Relaxed structures: CuInSi2O6

In CuInSi2O6, one Si atom in 8 (site 1 of 2) was replaced by B or Sb. All runs used one cell of 40 atoms, in which the atoms and the lattice relaxed.

B substituting for Si (site 1 of 2) in CuInSi2O6 (R3), 1 in 8, spin-polarized, relaxed in r2SCAN (VASP):
{"group": "R3", "cell": {"a": 9.657, "c": 14.558}, "sites": [["B", "3a", 0, 0, 0.9102], ["Cu", "3a", 0, 0, 0.6529], ["Cu", "9b", 0.0018, 0.5044, 0.5955], ["In", "3a", 0, 0, 0.3572], ["In", "9b", 0.0013, 0.4986, 0.3609], ["O", "9b", 0.0032, 0.3085, 0.5669], ["O", "9b", 0.0113, 0.8095, 0.5719], ["O", "9b", 0.019, 0.6682, 0.1045], ["O", "9b", 0.0261, 0.1692, 0.1011], ["O", "9b", 0.028, 0.8656, 0.2387], ["O", "9b", 0.1573, 0.1249, 0.9151], ["O", "9b", 0.1587, 0.4811, 0.1021], ["O", "9b", 0.181, 0.4784, 0.421], ["Si", "3a", 0, 0, 0.1607], ["Si", "9b", 0.0042, 0.4956, 0.1554], ["Si", "9b", 0.1649, 0.8284, 0.1732]]}

B substituting for Si (site 1 of 2) in CuInSi2O6 (R3), 1 in 8, spin-polarized, relaxed in PBEsol (VASP):
{"group": "R3", "cell": {"a": 9.659, "c": 14.527}, "sites": [["B", "3a", 0, 0, 0.9071], ["Cu", "3a", 0, 0, 0.6526], ["Cu", "9b", 0.0016, 0.5055, 0.595], ["In", "3a", 0, 0, 0.3585], ["In", "9b", 0.0007, 0.4983, 0.3613], ["O", "9b", 0.004, 0.3107, 0.5677], ["O", "9b", 0.0115, 0.8105, 0.5728], ["O", "9b", 0.0192, 0.6683, 0.1045], ["O", "9b", 0.0268, 0.1695, 0.1008], ["O", "9b", 0.0278, 0.8654, 0.2396], ["O", "9b", 0.1574, 0.4805, 0.1024], ["O", "9b", 0.1576, 0.1259, 0.913], ["O", "9b", 0.1827, 0.4807, 0.42], ["Si", "3a", 0, 0, 0.1613], ["Si", "9b", 0.0015, 0.4946, 0.1562], ["Si", "9b", 0.1653, 0.8286, 0.1736]]}

Sb substituting for Si (site 1 of 2) in CuInSi2O6 (R3), 1 in 8, relaxed in r2SCAN (VASP) (doubtful: two programs disagree under PBEsol):
{"group": "R3", "cell": {"a": 9.781, "c": 14.863}, "sites": [["Cu", "3a", 0, 0, 0.6127], ["Cu", "9b", 0.1619, 0.3385, 0.9372], ["In", "3a", 0, 0, 0.3575], ["In", "9b", 0.0016, 0.4995, 0.3639], ["O", "9b", 0.0023, 0.3014, 0.5687], ["O", "9b", 0.0231, 0.6704, 0.1052], ["O", "9b", 0.0233, 0.1684, 0.1035], ["O", "9b", 0.0287, 0.8664, 0.2375], ["O", "9b", 0.1441, 0.6681, 0.236], ["O", "9b", 0.153, 0.4812, 0.1022], ["O", "9b", 0.177, 0.7051, 0.5811], ["O", "9b", 0.1824, 0.4812, 0.4342], ["Sb", "3a", 0, 0, 0.8465], ["Si", "3a", 0, 0, 0.1634], ["Si", "9b", 0.0008, 0.5005, 0.8393], ["Si", "9b", 0.0176, 0.5101, 0.1645]]}

Sb substituting for Si (site 1 of 2) in CuInSi2O6 (R3), 1 in 8, relaxed in PBEsol (VASP) (doubtful: two programs disagree under PBEsol):
{"group": "R3", "cell": {"a": 9.819, "c": 14.774}, "sites": [["Cu", "3a", 0, 0, 0.611], ["Cu", "9b", 0.1618, 0.3368, 0.9316], ["In", "3a", 0, 0, 0.3582], ["In", "9b", 0.0043, 0.5, 0.3657], ["O", "9b", 0.0025, 0.3027, 0.5697], ["O", "9b", 0.0234, 0.1686, 0.1028], ["O", "9b", 0.0241, 0.6713, 0.105], ["O", "9b", 0.0277, 0.866, 0.2381], ["O", "9b", 0.1463, 0.6692, 0.2369], ["O", "9b", 0.1525, 0.4806, 0.1019], ["O", "9b", 0.1725, 0.7057, 0.5833], ["O", "9b", 0.1849, 0.4804, 0.4333], ["Sb", "3a", 0, 0, 0.8493], ["Si", "3a", 0, 0, 0.1633], ["Si", "9b", 0.0008, 0.5, 0.8392], ["Si", "9b", 0.0178, 0.5108, 0.165]]}
